Crystal record: Mg4ZnS5 (R-3m)

Mg4ZnS5 was built from Cd4ZnSe5 (R-3m; itself made from CdSe by substitution) by replacing Cd by Mg, then replacing Se by S.

Method
VASP relaxed the cell in r2SCAN, with PBE PAW potentials (Mg, S, Zn), a 450 eV cutoff, Gaussian smearing of 0.1 eV. That geometry also served for the hybrid HSE06 (VASP). A copy was also relaxed with PBEsol (VASP).

Computing times, on virtual CPUs of a shared Intel Xeon server
Method | k-points | One run
r2SCAN (VASP) | 7×7×7 | 5.4 min on 2 CPUs
PBEsol (VASP) | 7×7×7 | 97 s on 1 CPU
r2SCAN+D4 (VASP) | 7×7×7 | 3.6 min on 6 CPUs
MN15 (VASP) | 4×4×4 | 3.4 min on 16 CPUs
HSE06 (VASP) | 4×4×4 | 5.5 min on 16 CPUs
One run is the wall time to compute the 10-atom cell from scratch, at fixed geometry with those k-points, plus any analysis of its bands, orbitals and charges, which differs between methods.

The formation energy's elemental references include the S8 molecule. Optical values are for the mean permittivity over polarisations, from direct transitions, broadened by 0.1 eV or more, and lack excitons, local fields and phonons. They have a k-mesh of their own (10×10×10), which can leave them a few per cent off. For HSE06 they come from the transitions of r2SCAN, all moved by the difference between the direct gaps, which can jump by a few tenths of an eV where that gap changes its k-point or its bands. The onset of absorption is not the band gap. In tests on known crystals, it was typically 23% too low in PBEsol and 8% too low in r2SCAN, but 9% too high with the hybrid HSE06. In tests on transparent crystals, the index at 589 nm was typically 11% too high in PBEsol and 6% too high in r2SCAN, and 3 or 4% off with the hybrid HSE06.

Structure
Trigonal, R-3m (No. 166, hexagonal axes), with a = 3.656 Å, c = 44.715 Å
Zn 3a (0, 0, 0)
S 6c (0, 0, 0.3013), 6c (0, 0, 0.0995), 3b (0, 0, 1/2)
Mg 6c (0, 0, 0.3993), 6c (0, 0, 0.2003)

Stability
At 0 K, PBEsol finds no imaginary vibration at the zone centre.

Properties
Property | Method and value
Band gap (eV) | r2SCAN gives 2.36, HSE06 gives 2.87, PBEsol gives 1.77
Formation energy (eV/atom) | r2SCAN gives −1.474, PBEsol gives −1.294
Volume per atom (Å³) | r2SCAN gives 17.25, PBEsol gives 17.05
Onset of strong absorption (10 per μm), in eV | r2SCAN gives 4.25, HSE06 gives 4.78, PBEsol gives 3.68
Reflectance at 589 nm (%) | r2SCAN gives 18.3, HSE06 gives 16.9, PBEsol gives 22.0
Refractive index at 589 nm | r2SCAN gives 2.49, HSE06 gives 2.40, PBEsol gives 2.77

In r2SCAN the gap is indirect; the valence edge is mainly S p; the conduction edge is mainly Zn s and Mg s. MN15 typically makes a semiconductor's gap 1.1 eV too wide. The hybrid MN15 in the program VASP disagrees on the band gap, giving 4.88 eV.